Relaxed structures: IrCuAl2

In IrCuAl2, one Al atom in 16 was replaced by Zn, Ga or Pb. All runs used one cell of 32 atoms, in which the atoms and the lattice relaxed.

IrCuAl2 (Fm-3m), relaxed in PBEsol (our DFT code):
{"group": "Fm-3m", "cell": {"a": 5.964}, "sites": [["Al", "8c", 0.25, 0.25, 0.25], ["Cu", "4b", 0, 0, 0.5], ["Ir", "4a", 0, 0, 0]]}

IrCuAl2 (Fm-3m), relaxed in SG4 (VASP):
{"group": "Fm-3m", "cell": {"a": 5.965}, "sites": [["Al", "8c", 0.25, 0.25, 0.25], ["Cu", "4b", 0, 0, 0.5], ["Ir", "4a", 0, 0, 0]]}

IrCuAl2 (Fm-3m), relaxed in r2SCAN+SOC (our DFT code):
{"group": "Fm-3m", "cell": {"a": 5.97}, "sites": [["Al", "8c", 0.25, 0.25, 0.25], ["Cu", "4b", 0, 0, 0.5], ["Ir", "4a", 0, 0, 0]]}

IrCuAl2 (Fm-3m), relaxed in HSE06 (our DFT code):
{"group": "Fm-3m", "cell": {"a": 5.983}, "sites": [["Al", "8c", 0.25, 0.25, 0.25], ["Cu", "4b", 0, 0, 0.5], ["Ir", "4a", 0, 0, 0]]}

Zn substituting for Al in IrCuAl2 (Fm-3m), 1 in 16, relaxed in r2SCAN (our DFT code):
{"group": "F-43m", "cell": {"a": 11.942}, "sites": [["Al", "4b", 0, 0, 0.5], ["Al", "4c", 0.25, 0.25, 0.25], ["Al", "4d", 0.25, 0.25, 0.75], ["Al", "24f", 0, 0, 0.2496], ["Al", "24g", 0.0003, 0.25, 0.25], ["Cu", "16e", 0.1243, 0.1243, 0.1243], ["Cu", "16e", 0.1246, 0.1246, 0.6246], ["Ir", "16e", 0.125, 0.125, 0.375], ["Ir", "16e", 0.1268, 0.1268, 0.8732], ["Zn", "4a", 0, 0, 0]]}

Zn substituting for Al in IrCuAl2 (Fm-3m), 1 in 16, relaxed in PBEsol (our DFT code):
{"group": "I-4m2", "cell": {"a": 8.432, "c": 11.924}, "sites": [["Al", "2b", 0, 0, 0.5], ["Al", "2c", 0, 0.5, 0.25], ["Al", "2d", 0, 0.5, 0.75], ["Al", "4e", 0, 0, 0.2494], ["Al", "4f", 0, 0.5, 0.0003], ["Al", "8g", 0.2494, 0.2494, 0], ["Al", "8h", 0.2497, 0.2503, 0.25], ["Cu", "8i", 0, 0.2486, 0.1243], ["Cu", "8i", 0, 0.2492, 0.6246], ["Ir", "8i", 0, 0.25, 0.375], ["Ir", "8i", 0, 0.2535, 0.8732], ["Zn", "2a", 0, 0, 0]]}

Zn substituting for Al in IrCuAl2 (Fm-3m), 1 in 16, relaxed in SG4 (VASP):
{"group": "F-43m", "cell": {"a": 11.929}, "sites": [["Al", "4a", 0, 0, 0], ["Al", "4c", 0.25, 0.25, 0.25], ["Al", "4d", 0.25, 0.25, 0.75], ["Al", "24f", 0, 0, 0.2506], ["Al", "24g", 0.0003, 0.25, 0.25], ["Cu", "16e", 0.1243, 0.1243, 0.3757], ["Cu", "16e", 0.1246, 0.1246, 0.8754], ["Ir", "16e", 0.125, 0.125, 0.125], ["Ir", "16e", 0.1267, 0.1267, 0.6267], ["Zn", "4b", 0, 0, 0.5]]}

Zn substituting for Al in IrCuAl2 (Fm-3m), 1 in 16, relaxed in r2SCAN+SOC (our DFT code):
{"group": "F-43m", "cell": {"a": 11.939}, "sites": [["Al", "4b", 0, 0, 0.5], ["Al", "4c", 0.25, 0.25, 0.25], ["Al", "4d", 0.25, 0.25, 0.75], ["Al", "24f", 0, 0, 0.2496], ["Al", "24g", 0.0003, 0.25, 0.25], ["Cu", "16e", 0.1243, 0.1243, 0.1243], ["Cu", "16e", 0.1246, 0.1246, 0.6246], ["Ir", "16e", 0.125, 0.125, 0.375], ["Ir", "16e", 0.1268, 0.1268, 0.8732], ["Zn", "4a", 0, 0, 0]]}

Zn substituting for Al in IrCuAl2 (Fm-3m), 1 in 16, relaxed in HSE06 (our DFT code):
{"group": "F-43m", "cell": {"a": 11.968}, "sites": [["Al", "4a", 0, 0, 0], ["Al", "4c", 0.25, 0.25, 0.25], ["Al", "4d", 0.25, 0.25, 0.75], ["Al", "24f", 0, 0, 0.2504], ["Al", "24g", 0.0004, 0.25, 0.25], ["Cu", "16e", 0.1245, 0.1245, 0.3755], ["Cu", "16e", 0.1246, 0.1246, 0.8754], ["Ir", "16e", 0.1251, 0.1251, 0.1251], ["Ir", "16e", 0.1272, 0.1272, 0.6272], ["Zn", "4b", 0, 0, 0.5]]}

Ga substituting for Al in IrCuAl2 (Fm-3m), 1 in 16, relaxed in r2SCAN (our DFT code):
{"group": "F-43m", "cell": {"a": 11.949}, "sites": [["Al", "4b", 0, 0, 0.5], ["Al", "4c", 0.25, 0.25, 0.25], ["Al", "4d", 0.25, 0.25, 0.75], ["Al", "24f", 0, 0, 0.2508], ["Al", "24g", 0.0002, 0.25, 0.75], ["Cu", "16e", 0.1249, 0.1249, 0.6249], ["Cu", "16e", 0.1251, 0.1251, 0.1251], ["Ga", "4a", 0, 0, 0], ["Ir", "16e", 0.1251, 0.1251, 0.3749], ["Ir", "16e", 0.1254, 0.1254, 0.8746]]}

Ga substituting for Al in IrCuAl2 (Fm-3m), 1 in 16, relaxed in PBEsol (our DFT code):
{"group": "I-4m2", "cell": {"a": 8.439, "c": 11.931}, "sites": [["Al", "2b", 0, 0, 0.5], ["Al", "2c", 0, 0.5, 0.25], ["Al", "2d", 0, 0.5, 0.75], ["Al", "4e", 0, 0, 0.2507], ["Al", "4f", 0, 0.5, 0.5002], ["Al", "8g", 0.2493, 0.2493, 0.5], ["Al", "8h", 0.2498, 0.2502, 0.75], ["Cu", "8i", 0, 0.2498, 0.6249], ["Cu", "8i", 0, 0.25, 0.125], ["Ga", "2a", 0, 0, 0], ["Ir", "8i", 0, 0.2502, 0.3749], ["Ir", "8i", 0, 0.2508, 0.8746]]}

Ga substituting for Al in IrCuAl2 (Fm-3m), 1 in 16, relaxed in SG4 (VASP):
{"group": "F-43m", "cell": {"a": 11.936}, "sites": [["Al", "4a", 0, 0, 0], ["Al", "4c", 0.25, 0.25, 0.25], ["Al", "4d", 0.25, 0.25, 0.75], ["Al", "24f", 0, 0, 0.2493], ["Al", "24g", 0.0002, 0.25, 0.75], ["Cu", "16e", 0.1249, 0.1249, 0.8751], ["Cu", "16e", 0.125, 0.125, 0.375], ["Ga", "4b", 0, 0, 0.5], ["Ir", "16e", 0.1251, 0.1251, 0.1251], ["Ir", "16e", 0.1254, 0.1254, 0.6254]]}

Ga substituting for Al in IrCuAl2 (Fm-3m), 1 in 16, relaxed in r2SCAN+SOC (our DFT code):
{"group": "F-43m", "cell": {"a": 11.946}, "sites": [["Al", "4a", 0, 0, 0], ["Al", "4c", 0.25, 0.25, 0.25], ["Al", "4d", 0.25, 0.25, 0.75], ["Al", "24f", 0, 0, 0.2491], ["Al", "24g", 0.0002, 0.25, 0.75], ["Cu", "16e", 0.1249, 0.1249, 0.8751], ["Cu", "16e", 0.1251, 0.1251, 0.3749], ["Ga", "4b", 0, 0, 0.5], ["Ir", "16e", 0.1251, 0.1251, 0.1251], ["Ir", "16e", 0.1254, 0.1254, 0.6254]]}

Ga substituting for Al in IrCuAl2 (Fm-3m), 1 in 16, relaxed in HSE06 (our DFT code):
{"group": "F-43m", "cell": {"a": 11.973}, "sites": [["Al", "4b", 0, 0, 0.5], ["Al", "4c", 0.25, 0.25, 0.25], ["Al", "4d", 0.25, 0.25, 0.75], ["Al", "24f", 0, 0, 0.2507], ["Al", "24g", 0.0002, 0.25, 0.75], ["Cu", "16e", 0.1248, 0.1248, 0.6248], ["Cu", "16e", 0.1252, 0.1252, 0.1252], ["Ga", "4a", 0, 0, 0], ["Ir", "16e", 0.1251, 0.1251, 0.3749], ["Ir", "16e", 0.1256, 0.1256, 0.8744]]}

Pb substituting for Al in IrCuAl2 (Fm-3m), 1 in 16, relaxed in r2SCAN (our DFT code):
{"group": "F-43m", "cell": {"a": 12.055}, "sites": [["Al", "4a", 0, 0, 0], ["Al", "4c", 0.25, 0.25, 0.25], ["Al", "4d", 0.25, 0.25, 0.75], ["Al", "24f", 0, 0, 0.246], ["Al", "24g", 0.0005, 0.25, 0.75], ["Cu", "16e", 0.1247, 0.1247, 0.8753], ["Cu", "16e", 0.1317, 0.1317, 0.3683], ["Ir", "16e", 0.1249, 0.1249, 0.1249], ["Ir", "16e", 0.1303, 0.1303, 0.6303], ["Pb", "4b", 0, 0, 0.5]]}

Pb substituting for Al in IrCuAl2 (Fm-3m), 1 in 16, relaxed in PBEsol (our DFT code):
{"group": "F-43m", "cell": {"a": 12.037}, "sites": [["Al", "4b", 0, 0, 0.5], ["Al", "4c", 0.25, 0.25, 0.25], ["Al", "4d", 0.25, 0.25, 0.75], ["Al", "24f", 0, 0, 0.2536], ["Al", "24g", 0.0004, 0.25, 0.75], ["Cu", "16e", 0.1248, 0.1248, 0.6248], ["Cu", "16e", 0.1318, 0.1318, 0.1318], ["Ir", "16e", 0.1249, 0.1249, 0.3751], ["Ir", "16e", 0.1304, 0.1304, 0.8696], ["Pb", "4a", 0, 0, 0]]}

Pb substituting for Al in IrCuAl2 (Fm-3m), 1 in 16, relaxed in SG4 (VASP):
{"group": "F-43m", "cell": {"a": 12.038}, "sites": [["Al", "4b", 0, 0, 0.5], ["Al", "4c", 0.25, 0.25, 0.25], ["Al", "4d", 0.25, 0.25, 0.75], ["Al", "24f", 0, 0, 0.2535], ["Al", "24g", 0.0004, 0.25, 0.75], ["Cu", "16e", 0.1249, 0.1249, 0.6249], ["Cu", "16e", 0.1315, 0.1315, 0.1315], ["Ir", "16e", 0.125, 0.125, 0.375], ["Ir", "16e", 0.1302, 0.1302, 0.8698], ["Pb", "4a", 0, 0, 0]]}

Pb substituting for Al in IrCuAl2 (Fm-3m), 1 in 16, relaxed in r2SCAN+SOC (our DFT code):
{"group": "F-43m", "cell": {"a": 12.05}, "sites": [["Al", "4b", 0, 0, 0.5], ["Al", "4c", 0.25, 0.25, 0.25], ["Al", "4d", 0.25, 0.25, 0.75], ["Al", "24f", 0, 0, 0.2542], ["Al", "24g", 0.0007, 0.25, 0.75], ["Cu", "16e", 0.1249, 0.1249, 0.6249], ["Cu", "16e", 0.1317, 0.1317, 0.1317], ["Ir", "16e", 0.1251, 0.1251, 0.3749], ["Ir", "16e", 0.1299, 0.1299, 0.8701], ["Pb", "4a", 0, 0, 0]]}

Pb substituting for Al in IrCuAl2 (Fm-3m), 1 in 16, relaxed in HSE06 (our DFT code):
{"group": "F-43m", "cell": {"a": 12.074}, "sites": [["Al", "4b", 0, 0, 0.5], ["Al", "4c", 0.25, 0.25, 0.25], ["Al", "4d", 0.25, 0.25, 0.75], ["Al", "24f", 0, 0, 0.2541], ["Al", "24g", 0.0009, 0.25, 0.75], ["Cu", "16e", 0.1248, 0.1248, 0.6248], ["Cu", "16e", 0.1316, 0.1316, 0.1316], ["Ir", "16e", 0.125, 0.125, 0.375], ["Ir", "16e", 0.1299, 0.1299, 0.8701], ["Pb", "4a", 0, 0, 0]]}
